Orthorhombic CaNi2Pd2Al6 from first principles

CaNi2Pd2Al6 was built from CaPd4Ga6 (P-6m2) by replacing 50% of the Pd by Ni in an ordered pattern, then replacing Ga by Al.

Method
The geometry is from r2SCAN (our DFT code, 500 eV cutoff) under symmetry constraints. Single-point runs followed with the hybrid HSE06 (our DFT code). Values from PBEsol (our DFT code) and the machine-learned potential PET-OMat-S follow a separate relaxation.

Computing times, on virtual CPUs of a shared AMD EPYC server
Method | k-points | One run
r2SCAN (our DFT code) | 5×5×8 | 92 s on 1 CPU
r2SCAN (GPAW) | 5×5×8 | not given
PBEsol (our DFT code) | 5×5×8 | 55 s on 1 CPU
r2SCAN+rVV10 (our DFT code) | 5×5×8 | 1.9 min on 4 CPUs
r2SCAN-L (VASP) | 5×5×8 | not given
HSE06 (our DFT code) | 5×5×8 | 80 s on 6 CPUs
HISS (our DFT code) | 5×5×8 | 80 s on 6 CPUs
PET-OMat-S | n/a | under 1 s on 1 CPU
One run is the wall time to compute the 11-atom cell from scratch, at fixed geometry with those k-points, plus any analysis of its bands, orbitals and charges, which differs between methods.

The properties listed below are for a state with no moment on Ni. HSE06 tends to make a metal's bands too wide and its moments too large, so a GGA is often nearer to measurement. The density of states is a broadened average over interpolated bands, and can be 20% or more from the value at the Fermi level itself.

Properties
Property | r2SCAN | HSE06 | PBEsol | PET-OMat-S
Formation energy (eV/atom) | −0.651 | n/a | −0.641 | −0.636
Volume per atom (Å³) | 15.65 | n/a | 15.53 | 15.95
Bulk modulus (GPa) | n/a | n/a | 119 | 108
Density of states within 0.4 eV of E_F (states/eV per atom) | 0.36 | 0.31 | 0.39 | n/a
Highest phonon at Γ (cm⁻¹) | n/a | n/a | 345 | 337

It has no band gap in r2SCAN. It has none in HSE06 or HISS either.

Stability
At 0 K, PBEsol finds no imaginary vibration at the zone centre.

Structure
The crystal is orthorhombic, Amm2 (No. 38), with a = 3.934 Å, b = 7.091 Å, c = 12.345 Å. Its sites are Ca 2a (0, 0, 0.9966); Al 4d (0, 0.303, 0.2419), 2a (0, 0, 0.5270), 4e (1/2, 0.197, 0.3940), 2b (1/2, 0, 0.2069); Ni 2a (0, 0, 0.3330), 2b (1/2, 0, 0.7929); Pd 4e (1/2, 0.304, 0.1026).